Relaxed structures: InGa5P5As

One point defect at a time was put into InGa5P5As: P vacancy (site 1 of 5); P-on-Ga antisite (site 2 of 5); As interstitial. The perfect cell has 36 atoms. Its lattice was held, and the atoms relaxed.

InGa5P5As (Cm), relaxed in r2SCAN:
{"group": "Cm", "cell": {"a": 13.21, "b": 3.916, "c": 11.179, "beta": 115.86}, "sites": [["As", "2a", 0.244, 0.5, 0.3183], ["Ga", "2a", 0.0839, 0.5, 0.8519], ["Ga", "2a", 0.0886, 0, 0.4874], ["Ga", "2a", 0.2356, 0, 0.1823], ["Ga", "2a", 0.2524, 0.5, 0.8065], ["Ga", "2a", 0.4202, 0.5, 0.5304], ["In", "2a", 0.4151, 0, 0.1435], ["P", "2a", 0.0763, 0, 0.973], ["P", "2a", 0.0901, 0.5, 0.3664], ["P", "2a", 0.259, 0, 0.6865], ["P", "2a", 0.4116, 0, 0.6501], ["P", "2a", 0.4232, 0.5, 0.0039]]}

InGa5P5As (Cm), relaxed in PBEsol:
{"group": "Cm", "cell": {"a": 13.171, "b": 3.904, "c": 11.139, "beta": 115.87}, "sites": [["As", "2a", 0.2445, 0.5, 0.3184], ["Ga", "2a", 0.0838, 0.5, 0.8518], ["Ga", "2a", 0.0886, 0, 0.4875], ["Ga", "2a", 0.2356, 0, 0.1819], ["Ga", "2a", 0.2522, 0.5, 0.8064], ["Ga", "2a", 0.4205, 0.5, 0.5308], ["In", "2a", 0.4153, 0, 0.1436], ["P", "2a", 0.0763, 0, 0.9726], ["P", "2a", 0.0898, 0.5, 0.3664], ["P", "2a", 0.2588, 0, 0.6866], ["P", "2a", 0.4118, 0, 0.6501], ["P", "2a", 0.4229, 0.5, 0.0041]]}

InGa5P5As (Cm), relaxed in r2SCAN+rVV10:
{"group": "Cm", "cell": {"a": 13.173, "b": 3.901, "c": 11.141, "beta": 115.89}, "sites": [["As", "2a", 0.2442, 0.5, 0.3184], ["Ga", "2a", 0.084, 0.5, 0.8518], ["Ga", "2a", 0.0884, 0, 0.4874], ["Ga", "2a", 0.2356, 0, 0.1823], ["Ga", "2a", 0.2523, 0.5, 0.8064], ["Ga", "2a", 0.4203, 0.5, 0.5304], ["In", "2a", 0.415, 0, 0.1436], ["P", "2a", 0.0765, 0, 0.9729], ["P", "2a", 0.09, 0.5, 0.3665], ["P", "2a", 0.2589, 0, 0.6865], ["P", "2a", 0.4117, 0, 0.65], ["P", "2a", 0.4231, 0.5, 0.0038]]}

A neutral P vacancy (site 1 of 5) in InGa5P5As (Cm), 36-atom cell, relaxed in r2SCAN:
35
Lattice="-6.6049 -5.874 0.0085 -6.6049 5.874 0.0085 4.8625 0 -10.0659" pbc="T T T"
P 3.767 0.131 -9.951
P -2.838 1.827 -9.943
In -3.538 -3.523 -8.729
In -3.538 -0.393 -8.729
In -3.632 3.916 -8.615
Ga 0.389 -1.958 -8.316
Ga -6.135 -0.013 -8.212
Ga 0.47 1.971 -8.22
As -0.074 -0.017 -6.86
As -6.679 1.975 -6.851
As -6.72 -1.958 -6.838
P -2.361 -3.891 -6.408
P -2.361 -0.025 -6.408
P -2.393 3.916 -6.368
Ga -9.605 0.013 -5.165
Ga -3 1.945 -5.173
Ga -2.958 -1.958 -5.131
Ga -5.415 -1.958 -4.711
Ga 1.177 0.011 -4.705
Ga -5.428 1.947 -4.696
P -6.111 -3.904 -3.48
P -6.111 -0.012 -3.48
P -6.132 3.916 -3.501
P -1.714 -1.958 -3.097
P -8.304 0.016 -3.119
P -1.699 1.942 -3.128
Ga -9.136 -1.958 -2.093
Ga -2.397 -0.006 -1.874
Ga -9.002 1.964 -1.865
Ga -4.873 -3.816 -1.398
Ga -4.873 -0.1 -1.398
Ga -4.935 3.916 -1.431
P -5.827 -1.958 -0.183
P -12.135 0.036 -0.23
P -5.53 1.922 -0.238

A neutral P vacancy (site 1 of 5) in InGa5P5As (Cm), 36-atom cell, relaxed in PBEsol:
35
Lattice="-6.5854 -5.8554 0.0082 -6.5854 5.8554 0.0082 4.8477 0 -10.0294" pbc="T T T"
P 3.752 0.129 -9.913
P -2.833 1.823 -9.905
In -3.518 -3.508 -8.716
In -3.518 -0.396 -8.716
In -3.628 3.904 -8.587
Ga 0.368 -1.952 -8.315
Ga -6.109 -0.011 -8.189
Ga 0.476 1.963 -8.197
As -6.696 -1.952 -6.818
As -0.064 -0.023 -6.84
As -6.65 1.975 -6.831
P -2.355 -3.881 -6.396
P -2.355 -0.022 -6.396
P -2.393 3.904 -6.347
Ga -2.945 -1.952 -5.12
Ga -9.574 0.011 -5.141
Ga -2.988 1.94 -5.149
Ga -5.399 -1.952 -4.694
Ga 1.178 0.009 -4.683
Ga -5.408 1.942 -4.675
P -6.094 -3.894 -3.467
P -6.094 -0.01 -3.467
P -6.103 3.904 -3.485
P -1.709 -1.952 -3.088
P -8.284 0.013 -3.099
P -1.698 1.938 -3.107
Ga -9.066 -1.952 -2.004
Ga -2.393 -0.01 -1.869
Ga -8.979 1.962 -1.861
Ga -4.866 -3.792 -1.391
Ga -4.866 -0.111 -1.391
Ga -4.904 3.904 -1.42
P -5.892 -1.952 -0.184
P -12.097 0.041 -0.235
P -5.512 1.911 -0.243

A neutral P vacancy (site 1 of 5) in InGa5P5As (Cm), 36-atom cell, relaxed in r2SCAN+rVV10:
35
Lattice="-6.5865 -5.8514 0.0096 -6.5865 5.8514 0.0096 4.8506 0 -10.0295" pbc="T T T"
P 3.756 0.131 -9.914
P -2.83 1.819 -9.904
In -3.527 -3.502 -8.709
In -3.527 -0.399 -8.709
In -3.624 3.901 -8.582
Ga 0.385 -1.95 -8.291
Ga -6.113 -0.011 -8.181
Ga 0.474 1.961 -8.191
As -6.7 -1.95 -6.814
As -0.07 -0.018 -6.835
As -6.657 1.969 -6.826
P -2.356 -3.877 -6.39
P -2.356 -0.024 -6.39
P -2.388 3.901 -6.342
Ga -2.993 1.937 -5.151
Ga -2.95 -1.95 -5.113
Ga -9.579 0.013 -5.142
Ga -5.399 -1.95 -4.696
Ga 1.175 0.01 -4.688
Ga -5.411 1.94 -4.678
P -6.093 -3.89 -3.467
P -6.093 -0.011 -3.467
P -6.109 3.901 -3.486
P -1.708 -1.95 -3.085
P -8.282 0.015 -3.102
P -1.695 1.936 -3.111
Ga -9.098 -1.95 -2.052
Ga -2.392 -0.008 -1.866
Ga -8.979 1.958 -1.857
Ga -4.858 -3.8 -1.394
Ga -4.858 -0.101 -1.394
Ga -4.913 3.901 -1.421
P -5.829 -1.95 -0.184
P -12.1 0.037 -0.227
P -5.513 1.913 -0.236

A neutral P-on-Ga antisite (site 2 of 5) in InGa5P5As (Cm), 36-atom cell, relaxed in r2SCAN:
36
Lattice="-6.6049 -5.874 0.0085 -6.6049 5.874 0.0085 4.8625 0 -10.0659" pbc="T T T"
P -2.746 -1.932 -10.006
P -2.746 1.932 -10.006
In -3.582 -3.893 -8.631
In -3.575 0 -8.574
In -3.582 3.893 -8.631
Ga -6.173 0 -8.261
Ga 0.481 -1.965 -8.198
Ga 0.481 1.965 -8.198
As -6.684 -1.941 -6.849
As -0.062 0 -6.838
As -6.684 1.941 -6.849
P -2.345 -3.934 -6.386
P -2.345 3.934 -6.386
P -2.335 0 -6.322
Ga -2.943 -1.989 -5.146
Ga -9.55 0 -5.117
Ga -2.943 1.989 -5.146
Ga -5.369 -1.959 -4.728
Ga 1.208 0 -4.672
Ga -5.369 1.959 -4.728
P -6.103 -3.877 -3.51
P -6.007 0 -3.503
P -6.103 3.877 -3.51
P -1.669 -2.155 -3.157
P -1.669 2.155 -3.157
P -8.207 0 -3.139
P -2.2 0 -2.052
Ga -8.929 -1.866 -1.902
Ga -8.929 1.866 -1.902
Ga -4.781 -3.933 -1.503
Ga -4.781 3.933 -1.503
Ga -4.703 0 -1.446
P -5.419 -1.966 -0.255
P -12.169 0 -0.309
P -5.419 1.966 -0.255
P -1.162 0 -0.04

A neutral P-on-Ga antisite (site 2 of 5) in InGa5P5As (Cm), 36-atom cell, relaxed in PBEsol:
36
Lattice="-6.5854 -5.8554 0.0082 -6.5854 5.8554 0.0082 4.8477 0 -10.0294" pbc="T T T"
P -2.735 -1.928 -9.98
P -2.735 1.928 -9.98
In -3.567 -3.876 -8.6
In -3.573 0 -8.564
In -3.567 3.876 -8.6
Ga 0.489 -1.955 -8.17
Ga -6.147 0 -8.224
Ga 0.489 1.955 -8.17
As -6.658 -1.939 -6.821
As -0.055 0 -6.811
As -6.658 1.939 -6.821
P -2.344 -3.914 -6.354
P -2.344 3.914 -6.354
P -2.341 0 -6.326
Ga -2.955 -1.964 -5.135
Ga -9.525 0 -5.111
Ga -2.955 1.964 -5.135
Ga -5.364 -1.958 -4.703
Ga 1.223 0 -4.669
Ga -5.364 1.958 -4.703
P -6.073 -3.889 -3.485
P -5.997 0 -3.494
P -6.073 3.889 -3.485
P -1.678 -2.056 -3.128
P -8.201 0 -3.137
P -1.678 2.056 -3.128
P -2.237 0 -2.021
Ga -8.907 -1.885 -1.901
Ga -8.907 1.885 -1.901
Ga -4.75 -3.915 -1.491
Ga -4.75 3.915 -1.491
Ga -4.714 0 -1.447
P -5.392 -1.961 -0.258
P -12.097 0 -0.306
P -5.392 1.961 -0.258
P -1.133 0 -0.039

A neutral P-on-Ga antisite (site 2 of 5) in InGa5P5As (Cm), 36-atom cell, relaxed in r2SCAN+rVV10:
36
Lattice="-6.5865 -5.8514 0.0096 -6.5865 5.8514 0.0096 4.8506 0 -10.0295" pbc="T T T"
P -2.732 -1.925 -9.965
P -2.732 1.925 -9.965
In -3.572 -3.876 -8.588
In -3.572 3.876 -8.588
In -3.573 0 -8.54
Ga 0.485 -1.957 -8.173
Ga -6.155 0 -8.234
Ga 0.485 1.957 -8.173
As -6.662 -1.935 -6.828
As -0.059 0 -6.822
As -6.662 1.935 -6.828
P -2.336 -3.916 -6.349
P -2.331 0 -6.301
P -2.336 3.916 -6.349
Ga -2.942 -1.972 -5.123
Ga -9.524 0 -5.096
Ga -2.942 1.972 -5.123
Ga -5.356 -1.954 -4.716
Ga 1.214 0 -4.676
Ga -5.356 1.954 -4.716
P -6.078 -3.874 -3.499
P -5.991 0 -3.498
P -6.078 3.874 -3.499
P -1.665 -2.104 -3.13
P -8.189 0 -3.125
P -1.665 2.104 -3.13
P -2.224 0 -2.028
Ga -8.904 -1.869 -1.886
Ga -8.904 1.869 -1.886
Ga -4.758 -3.915 -1.5
Ga -4.758 3.915 -1.5
Ga -4.705 0 -1.447
P -5.399 -1.96 -0.261
P -12.123 0 -0.314
P -5.399 1.96 -0.261
P -1.15 0 -0.041

A neutral As interstitial in InGa5P5As (Cm), 36-atom cell, relaxed in r2SCAN:
37
Lattice="-6.6049 -5.874 0.0085 -6.6049 5.874 0.0085 4.8625 0 -10.0659" pbc="T T T"
P 3.613 -0.075 -9.952
P -2.295 1.958 -10.013
P -2.992 -1.883 -9.943
In -3.607 0.143 -8.622
In -3.607 3.773 -8.622
In -3.524 -3.916 -8.515
Ga 0.419 -1.956 -8.246
Ga -6.186 -0.002 -8.238
Ga 0.597 1.958 -8.049
As -6.703 -1.943 -6.817
As -0.098 -0.015 -6.825
As -6.635 1.958 -6.849
P -2.263 -3.916 -6.346
P -2.367 0.018 -6.348
P -2.367 3.898 -6.348
Ga -2.931 -1.979 -5.163
Ga -9.536 0.021 -5.155
Ga -2.956 1.958 -5.131
Ga -5.349 -1.968 -4.731
Ga 1.256 0.01 -4.74
Ga -5.345 1.958 -4.744
P -6.168 -3.916 -3.579
P -5.995 -0.008 -3.55
P -5.995 3.924 -3.55
P -1.564 -1.936 -3.21
P -8.169 -0.023 -3.201
P -1.737 1.958 -3.124
Ga -8.962 -1.885 -1.95
Ga -2.357 -0.074 -1.959
Ga -8.307 1.958 -1.986
Ga -4.761 -0.064 -1.499
Ga -4.761 3.98 -1.499
Ga -5.409 -3.916 -1.403
As -9.956 1.958 -0.366
P -5.716 -1.885 -0.223
P -12.321 -0.073 -0.214
P -5.031 1.958 -0.207

A neutral As interstitial in InGa5P5As (Cm), 36-atom cell, relaxed in PBEsol:
37
Lattice="-6.5854 -5.8554 0.0082 -6.5854 5.8554 0.0082 4.8477 0 -10.0294" pbc="T T T"
P -2.294 1.952 -9.96
P -2.985 -1.875 -9.904
P 3.6 -0.077 -9.912
In -3.572 0.137 -8.564
In -3.572 3.767 -8.564
In -3.502 -3.904 -8.488
Ga 0.426 -1.959 -8.252
Ga -6.16 0.007 -8.244
Ga 0.604 1.952 -8.012
As -6.676 -1.922 -6.806
As -0.091 -0.03 -6.814
As -6.6 1.952 -6.838
P -2.251 -3.904 -6.325
P -2.357 0.019 -6.307
P -2.357 3.885 -6.307
Ga -2.926 -1.977 -5.142
Ga -9.512 0.025 -5.134
Ga -2.948 1.952 -5.096
Ga -5.335 -1.949 -4.725
Ga 1.251 -0.003 -4.733
Ga -5.333 1.952 -4.728
P -6.148 -3.904 -3.607
P -5.991 0 -3.539
P -5.991 3.903 -3.539
P -1.579 -1.932 -3.188
P -8.165 -0.02 -3.18
P -1.725 1.952 -3.101
Ga -8.315 1.952 -1.952
Ga -8.942 -1.884 -1.941
Ga -2.356 -0.068 -1.949
Ga -4.755 -0.054 -1.5
Ga -4.755 3.957 -1.5
Ga -5.381 -3.904 -1.442
P -5.694 -1.884 -0.25
As -9.949 1.952 -0.28
P -12.28 -0.068 -0.242
P -5.007 1.952 -0.203

A neutral As interstitial in InGa5P5As (Cm), 36-atom cell, relaxed in r2SCAN+rVV10:
37
Lattice="-6.5865 -5.8514 0.0096 -6.5865 5.8514 0.0096 4.8506 0 -10.0295" pbc="T T T"
P -2.277 1.95 -9.973
P -2.987 -1.874 -9.904
P 3.6 -0.077 -9.914
In -3.596 0.146 -8.584
In -3.596 3.755 -8.584
In -3.51 -3.901 -8.481
Ga 0.418 -1.946 -8.22
Ga -6.169 -0.005 -8.211
Ga 0.601 1.95 -8.013
As -6.685 -1.934 -6.791
As -0.098 -0.017 -6.8
As -6.609 1.95 -6.827
P -2.25 -3.901 -6.321
P -2.362 0.018 -6.321
P -2.362 3.882 -6.321
Ga -2.925 -1.974 -5.144
Ga -9.512 0.023 -5.135
Ga -2.95 1.95 -5.108
Ga -5.332 -1.96 -4.715
Ga 1.254 0.01 -4.725
Ga -5.329 1.95 -4.727
P -6.149 -3.901 -3.571
P -5.978 -0.007 -3.538
P -5.978 3.908 -3.538
P -1.562 -1.928 -3.199
P -8.149 -0.023 -3.189
P -1.733 1.95 -3.108
Ga -2.352 -0.074 -1.953
Ga -8.283 1.95 -1.974
Ga -8.939 -1.876 -1.943
Ga -4.747 -0.066 -1.495
Ga -4.747 3.966 -1.495
Ga -5.392 -3.901 -1.401
As -9.927 1.95 -0.353
P -5.702 -1.876 -0.224
P -12.289 -0.075 -0.214
P -5.003 1.95 -0.206
